Relaxed structures: CdSnAsSb

In CdSnAsSb, one Cd atom in 8 was replaced by Mg, Zn or Ag. All runs used one cell of 32 atoms, in which the atoms and the lattice relaxed.

CdSnAsSb (Cc), relaxed in r2SCAN+D3(BJ)-ATM:
{"group": "Cc", "cell": {"a": 8.961, "b": 8.971, "c": 7.598, "beta": 125.38}, "sites": [["As", "4a", 0.1365, 0.3771, 0.2494], ["Cd", "4a", 0.4991, 0.362, 0.5], ["Sb", "4a", 0.1381, 0.124, 0.7503], ["Sn", "4a", 0.0228, 0.3849, 0.5002]]}

CdSnAsSb (Cc), relaxed in HSE06:
{"group": "Cc", "cell": {"a": 8.975, "b": 8.976, "c": 7.633, "beta": 125.24}, "sites": [["As", "4a", 0.1357, 0.378, 0.2496], ["Cd", "4a", 0.4995, 0.3626, 0.5001], ["Sb", "4a", 0.1389, 0.1251, 0.7503], ["Sn", "4a", 0.0223, 0.3848, 0.4999]]}

CdSnAsSb (Cc), relaxed in HISS:
{"group": "Cc", "cell": {"a": 8.927, "b": 8.929, "c": 7.58, "beta": 125.28}, "sites": [["As", "4a", 0.1352, 0.3782, 0.2496], ["Cd", "4a", 0.4994, 0.3629, 0.4999], ["Sb", "4a", 0.1395, 0.1257, 0.7504], ["Sn", "4a", 0.0223, 0.3851, 0.5001]]}

Mg substituting for Cd in CdSnAsSb (Cc), 1 in 8, relaxed in r2SCAN:
32
Lattice="-0.0008 9.0042 0.0001 -8.93 -4.5012 6.1928 9.0613 4.5013 6.2421" pbc="T T T"
As 0.128 3.396 1.552
Sb 0.124 7.889 1.561
Cd 2.298 3.26 3.099
Sn -2.005 3.465 3.106
Cd -2.229 7.788 3.121
Sn 2.48 7.969 3.118
Sb -6.581 5.614 4.645
As -2.096 5.613 4.65
As -6.586 1.09 4.658
Sb -2.095 1.136 4.69
Sb 2.415 5.617 4.67
As 2.406 10.113 4.662
Sn -8.732 1.038 6.195
Sn 0.274 1.033 6.219
Mg -4.47 1.266 6.206
Sn -4.229 5.536 6.207
Sn 4.767 5.537 6.231
Cd 0.055 5.742 6.214
Cd 9.053 5.744 6.24
Cd 4.557 10.245 6.233
Sb -4.278 -1.107 7.737
As -4.329 3.386 7.743
Sb 0.198 3.382 7.775
As 4.687 3.398 7.784
As 0.196 7.895 7.77
Sb 4.701 7.884 7.79
Cd -2.174 3.255 9.306
Sn 2.549 3.462 9.334
Cd 2.344 7.743 9.341
Sn -1.943 7.966 9.319
As -2.029 1.105 10.868
Sb -2.019 5.614 10.87

Mg substituting for Cd in CdSnAsSb (Cc), 1 in 8, relaxed in PBEsol:
32
Lattice="-0.0008 8.951 0.0019 -8.8705 -4.4734 6.1589 9.0047 4.476 6.2154" pbc="T T T"
As 0.144 3.364 1.544
Sb 0.112 7.857 1.556
Cd 2.287 3.241 3.083
Sn -1.988 3.442 3.091
Cd -2.215 7.739 3.105
Sn 2.462 7.923 3.111
As -6.544 1.092 4.62
Sb -6.549 5.563 4.623
As -2.067 5.592 4.625
Sb 2.39 5.57 4.649
As 2.405 10.071 4.644
Sb -2.087 1.114 4.662
Sn -8.678 1.037 6.164
Sn 0.273 1.03 6.19
Mg -4.448 1.271 6.173
Sn -4.198 5.51 6.178
Sn 4.738 5.509 6.205
Cd 0.056 5.713 6.184
Cd 8.996 5.714 6.215
Cd 4.527 10.189 6.206
Sb -4.254 -1.087 7.701
As -4.283 3.369 7.716
Sb 0.184 3.377 7.734
As 4.672 3.365 7.747
As 0.212 7.836 7.732
Sb 4.663 7.854 7.755
Cd -2.154 3.233 9.265
Sn 2.531 3.433 9.287
Cd 2.332 7.697 9.295
Sn -1.924 7.916 9.279
As -1.998 1.111 10.815
Sb -2.017 5.566 10.821

Mg substituting for Cd in CdSnAsSb (Cc), 1 in 8, relaxed in HSE06:
32
Lattice="0 8.9835 -0.0007 -8.9125 -4.4922 6.1951 9.0468 4.4913 6.2484" pbc="T T T"
As 0.121 3.396 1.554
Sb 0.13 7.864 1.563
Cd 2.298 3.256 3.1
Sn -2.005 3.454 3.107
Cd -2.221 7.771 3.124
Sn 2.474 7.948 3.119
Sb -6.56 5.607 4.646
As -6.579 1.079 4.662
Sb -2.085 1.14 4.694
As -2.096 5.591 4.655
Sb 2.419 5.611 4.672
As 2.398 10.083 4.666
Sn -8.72 1.036 6.196
Sn 0.273 1.032 6.222
Mg -4.457 1.259 6.209
Sn -4.222 5.524 6.208
Sn 4.756 5.526 6.235
Cd 0.062 5.726 6.22
Cd 9.043 5.727 6.247
Cd 4.555 10.219 6.237
Sb -4.263 -1.11 7.738
As -4.323 3.384 7.748
Sb 0.207 3.367 7.779
As 4.675 3.397 7.792
As 0.193 7.884 7.777
Sb 4.702 7.859 7.795
Cd -2.162 3.247 9.312
Sn 2.545 3.451 9.34
Cd 2.348 7.727 9.349
Sn -1.942 7.946 9.322
As -2.029 1.094 10.877
Sb -2.007 5.608 10.874

Mg substituting for Cd in CdSnAsSb (Cc), 1 in 8, relaxed in HISS:
32
Lattice="-0.0004 8.933 0.0003 -8.8661 -4.4659 6.1548 8.9997 4.4663 6.2088" pbc="T T T"
As 0.116 3.379 1.544
Sb 0.135 7.814 1.553
Cd 2.283 3.24 3.082
Sn -1.993 3.437 3.087
Cd -2.209 7.725 3.101
Sn 2.462 7.908 3.1
As -6.554 1.072 4.627
Sb -6.522 5.581 4.618
As -2.089 5.556 4.626
Sb 2.41 5.585 4.644
As 2.382 10.024 4.638
Sb -2.068 1.136 4.659
Sn -8.675 1.029 6.156
Sn 0.271 1.024 6.181
Mg -4.436 1.254 6.168
Sn -4.2 5.492 6.17
Sn 4.732 5.493 6.196
Cd 0.061 5.693 6.18
Cd 8.995 5.693 6.207
Cd 4.53 10.161 6.199
Sb -4.238 -1.11 7.692
Sb 0.209 3.343 7.728
As -4.303 3.373 7.703
As 4.646 3.381 7.743
As 0.187 7.843 7.727
Sb 4.681 7.811 7.746
Cd -2.148 3.233 9.255
Sn 2.53 3.434 9.28
Cd 2.334 7.69 9.286
Sn -1.931 7.904 9.263
As -2.022 1.085 10.808
Sb -1.993 5.583 10.807

Zn substituting for Cd in CdSnAsSb (Cc), 1 in 8, relaxed in r2SCAN:
32
Lattice="-0.0012 8.9591 -0.0057 -8.8863 -4.4823 6.1965 9.0088 4.4744 6.2287" pbc="T T T"
As 0.106 3.37 1.559
Sb 0.109 7.854 1.565
Cd 2.288 3.243 3.073
Sn -2.021 3.432 3.123
Cd -2.225 7.767 3.143
Sn 2.479 7.895 3.082
Sb -6.555 5.589 4.634
As -2.089 5.584 4.645
As 2.383 10.048 4.62
As -6.453 1.103 4.747
Sb 2.39 5.572 4.663
Sb -2.177 1.129 4.761
Sn -8.678 1.029 6.204
Sn 0.264 1.032 6.222
Zn -4.425 1.236 6.212
Sn -4.217 5.498 6.19
Sn 4.737 5.506 6.217
Cd 0.045 5.718 6.214
Cd 9 5.709 6.224
Cd 4.528 10.192 6.197
Sb -4.281 -1.035 7.673
As -4.308 3.277 7.662
Sb 0.215 3.379 7.787
As 4.669 3.373 7.77
Sb 4.658 7.848 7.769
As 0.2 7.854 7.774
Sn -1.958 -1.022 9.29
Cd -2.182 3.217 9.264
Sn 2.565 3.47 9.355
Cd 2.34 7.679 9.356
Sb -2.008 5.577 10.827
As -2.027 1.1 10.854

Zn substituting for Cd in CdSnAsSb (Cc), 1 in 8, relaxed in PBEsol:
32
Lattice="-0.0012 8.9024 -0.0053 -8.8244 -4.4536 6.1624 8.9481 4.4462 6.1978" pbc="T T T"
As 0.121 3.335 1.55
Sb 0.096 7.819 1.557
Cd 2.276 3.221 3.055
Sn -2.005 3.406 3.109
Cd -2.211 7.721 3.129
Sn 2.463 7.842 3.068
Sb -6.522 5.538 4.607
Sb 2.362 5.522 4.64
As -2.061 5.563 4.617
As 2.381 9.998 4.596
As -6.4 1.107 4.72
Sb -2.172 1.109 4.741
Sn -8.621 1.024 6.171
Sn 0.265 1.029 6.192
Zn -4.399 1.233 6.181
Sn -4.187 5.466 6.157
Sn 4.705 5.475 6.188
Cd 0.044 5.685 6.181
Cd 8.939 5.674 6.193
Cd 4.497 10.131 6.166
Sb -4.261 -1.015 7.63
As -4.265 3.247 7.621
As 4.652 3.339 7.73
Sb 0.202 3.373 7.746
As 0.215 7.791 7.733
Sb 4.617 7.814 7.731
Sn -1.943 -1.019 9.241
Cd -2.168 3.193 9.213
Sn 2.547 3.445 9.308
Cd 2.325 7.624 9.307
As -1.998 1.106 10.796
Sb -2.005 5.526 10.768

Zn substituting for Cd in CdSnAsSb (Cc), 1 in 8, relaxed in HSE06:
32
Lattice="-0.0003 8.9308 -0.0066 -8.8649 -4.4697 6.2081 8.9866 4.4605 6.2387" pbc="T T T"
As 0.102 3.369 1.561
Sb 0.115 7.822 1.565
Cd 2.286 3.239 3.08
Sn -2.016 3.42 3.124
Cd -2.215 7.738 3.146
Sn 2.469 7.87 3.087
Sb -6.533 5.577 4.644
As 2.373 10.011 4.631
As -6.456 1.09 4.746
As -2.09 5.556 4.656
Sb 2.39 5.565 4.671
Sb -2.154 1.132 4.759
Sn -8.661 1.027 6.212
Sn 0.263 1.03 6.23
Zn -4.41 1.229 6.221
Sn -4.209 5.48 6.199
Sn 4.722 5.49 6.227
Cd 0.051 5.695 6.226
Cd 8.98 5.689 6.234
Cd 4.523 10.155 6.212
Sb -4.265 -1.05 7.69
As -4.303 3.283 7.686
Sb 0.217 3.358 7.798
As 4.649 3.371 7.786
As 0.192 7.838 7.785
Sb 4.654 7.814 7.782
Sn -1.956 -1.023 9.305
Cd -2.171 3.208 9.287
Sn 2.551 3.452 9.367
Cd 2.337 7.662 9.367
Sb -1.997 5.567 10.847
As -2.03 1.085 10.877

Zn substituting for Cd in CdSnAsSb (Cc), 1 in 8, relaxed in HISS:
32
Lattice="-0.0011 8.8812 -0.0058 -8.8129 -4.4435 6.1653 8.936 4.4354 6.1994" pbc="T T T"
As 0.096 3.352 1.551
Sb 0.119 7.775 1.554
Cd 2.271 3.221 3.06
Sn -2.005 3.404 3.104
Cd -2.201 7.695 3.123
Sn 2.455 7.83 3.069
As -2.082 5.523 4.627
Sb 2.381 5.538 4.639
Sb -6.492 5.552 4.613
As 2.355 9.953 4.603
As -6.421 1.083 4.714
Sb -2.139 1.129 4.726
Sn -8.61 1.02 6.17
Sn 0.26 1.022 6.188
Zn -4.384 1.222 6.179
Sn -4.184 5.448 6.16
Sn 4.695 5.456 6.187
Cd 0.053 5.662 6.183
Cd 8.929 5.655 6.194
Cd 4.497 10.098 6.173
Sb -4.236 -1.047 7.64
As -4.28 3.268 7.636
Sb 0.222 3.335 7.745
As 4.62 3.355 7.737
As 0.186 7.796 7.734
Sb 4.632 7.765 7.732
Sn -1.943 -1.014 9.244
Cd -2.154 3.195 9.225
Sn 2.537 3.435 9.307
Cd 2.324 7.623 9.305
As -2.021 1.078 10.804
Sb -1.981 5.542 10.777

Ag substituting for Cd in CdSnAsSb (Cc), 1 in 8, relaxed in r2SCAN:
32
Lattice="-0.0054 8.9795 0.0121 -8.8911 -4.4761 6.1563 9.0531 4.4927 6.2624" pbc="T T T"
As 0.123 3.385 1.557
Sb 0.145 7.874 1.578
Cd 2.307 3.277 3.078
Sn -2.009 3.424 3.128
Cd -2.213 7.761 3.124
Sn 2.519 7.954 3.115
Sb -6.538 5.598 4.627
As -2.087 5.588 4.647
As -6.516 1.103 4.667
Sb -2.137 1.096 4.731
Sb 2.419 5.61 4.678
As 2.418 10.105 4.659
Sn 0.276 1.04 6.195
Sn -8.691 1.053 6.158
Ag -4.448 1.278 6.175
Sn -4.205 5.534 6.226
Sn 4.771 5.53 6.24
Cd 0.055 5.733 6.216
Cd 4.539 10.235 6.256
Sb -4.248 -1.018 7.653
As -4.268 3.343 7.695
Sb 0.214 3.377 7.77
As 4.695 3.399 7.805
As 0.209 7.883 7.77
Sb 4.701 7.871 7.81
Sn -1.943 -1.019 9.283
Cd -2.159 3.272 9.295
Sn 2.552 3.482 9.35
Cd 2.341 7.714 9.353
As -1.987 1.117 10.847
Sb -2.001 5.618 10.868
Cd 0.165 1.257 12.413

Ag substituting for Cd in CdSnAsSb (Cc), 1 in 8, relaxed in PBEsol:
32
Lattice="-0.0062 8.9128 0.0118 -8.8215 -4.4421 6.1358 8.9829 4.4583 6.2425" pbc="T T T"
As 0.137 3.346 1.549
Sb 0.135 7.831 1.573
Cd 2.288 3.246 3.069
Sn -1.993 3.392 3.118
Cd -2.192 7.704 3.113
Sn 2.504 7.891 3.107
Sb -6.498 5.541 4.609
As -2.058 5.559 4.627
As 2.41 10.042 4.645
As -6.442 1.112 4.653
Sb -2.145 1.072 4.721
Sb 2.387 5.55 4.662
Sn -8.619 1.049 6.139
Sn 0.269 1.036 6.175
Ag -4.418 1.272 6.158
Sn -4.172 5.495 6.207
Sn 4.734 5.491 6.22
Cd 0.051 5.693 6.193
Cd 4.5 10.161 6.238
Sb -4.232 -0.989 7.625
As -4.216 3.296 7.665
Sb 0.199 3.369 7.746
As 0.216 7.811 7.741
As 4.676 3.36 7.78
Sb 4.65 7.827 7.786
Cd -2.142 3.248 9.269
Sn 2.535 3.456 9.32
Cd 2.316 7.653 9.318
Sn -1.938 7.898 9.265
As -1.955 1.122 10.809
Sb -1.997 5.563 10.836
Cd 0.165 1.25 12.371

Ag substituting for Cd in CdSnAsSb (Cc), 1 in 8, relaxed in r2SCAN+D3(BJ)-ATM:
32
Lattice="-0.0057 8.9337 0.012 -8.8508 -4.4529 6.1294 9.017 4.4694 6.2422" pbc="T T T"
As 0.125 3.367 1.551
Sb 0.145 7.836 1.574
Cd 2.296 3.26 3.067
Sn -2.001 3.404 3.113
Cd -2.203 7.722 3.11
Sn 2.51 7.913 3.103
As -6.484 1.098 4.648
Sb -6.51 5.567 4.606
As -2.073 5.56 4.626
As 2.412 10.055 4.642
Sb -2.128 1.088 4.715
Sb 2.41 5.579 4.662
Sn -8.653 1.049 6.131
Sn 0.277 1.036 6.169
Ag -4.429 1.273 6.151
Sn -4.186 5.506 6.196
Sn 4.753 5.501 6.217
Cd 0.055 5.704 6.192
Cd 4.519 10.183 6.236
Sb -4.229 -1.011 7.624
As -4.24 3.326 7.667
Sb 0.215 3.363 7.741
As 0.212 7.842 7.739
As 4.681 3.381 7.778
Sb 4.681 7.831 7.784
Cd -2.144 3.255 9.263
Sn 2.543 3.464 9.314
Cd 2.331 7.672 9.317
Sn -1.938 7.918 9.257
As -1.97 1.111 10.805
Sb -1.989 5.589 10.829
Cd 0.169 1.251 12.366

Ag substituting for Cd in CdSnAsSb (Cc), 1 in 8, relaxed in HSE06:
32
Lattice="-0.0045 8.9542 0.011 -8.8961 -4.4651 6.1565 9.071 4.4802 6.28" pbc="T T T"
As 0.121 3.381 1.559
Sb 0.156 7.845 1.581
Cd 2.307 3.27 3.087
Sn -2.013 3.411 3.121
Cd -2.211 7.745 3.122
Sn 2.521 7.93 3.118
Sb -6.537 5.589 4.626
As -2.087 5.566 4.649
As -6.525 1.092 4.668
Sb -2.122 1.101 4.737
Sb 2.434 5.601 4.69
As 2.425 10.068 4.671
Sn 0.28 1.038 6.199
Sn -8.698 1.051 6.154
Ag -4.445 1.27 6.181
Sn -4.209 5.515 6.217
Sn 4.779 5.514 6.248
Cd 0.06 5.712 6.223
Cd 4.556 10.201 6.268
Sb -4.241 -1.03 7.671
As -4.262 3.342 7.714
Sb 0.23 3.36 7.783
As 4.704 3.395 7.823
Sb 4.72 7.84 7.828
As 0.213 7.867 7.778
Sn -1.938 -1.019 9.289
Cd -2.145 3.267 9.31
Sn 2.56 3.473 9.359
Cd 2.351 7.692 9.365
As -1.982 1.106 10.863
Sb -1.983 5.611 10.886
Cd 0.177 1.248 12.431
